Relaxed structures: MnFe8Co3Ni4

In MnFe8Co3Ni4, every Ni atom was replaced by Pd or Pt. Each began in the structure of MnFe8Co3Ni4, and the atoms and the lattice relaxed within its symmetry.

MnFe8Co3Pd4 (P4mm), held on the lattice of MnFe8Co3Ni4, spin-polarized, relaxed in PBEsol (doubtful):
{"group": "P4mm", "cell": {"a": 2.46, "c": 28.145}, "sites": [["Co", "1b", 0.5, 0.5, 0.4343], ["Co", "1b", 0.5, 0.5, 0.6853], ["Co", "1b", 0.5, 0.5, 0.935], ["Fe", "1a", 0, 0, 0.1277], ["Fe", "1a", 0, 0, 0.2625], ["Fe", "1a", 0, 0, 0.377], ["Fe", "1a", 0, 0, 0.4926], ["Fe", "1a", 0, 0, 0.6278], ["Fe", "1a", 0, 0, 0.7427], ["Fe", "1a", 0, 0, 0.8779], ["Fe", "1a", 0, 0, 0.9926], ["Mn", "1b", 0.5, 0.5, 0.3188], ["Pd", "1b", 0.5, 0.5, 0.0602], ["Pd", "1b", 0.5, 0.5, 0.1952], ["Pd", "1b", 0.5, 0.5, 0.5602], ["Pd", "1b", 0.5, 0.5, 0.8103]]}
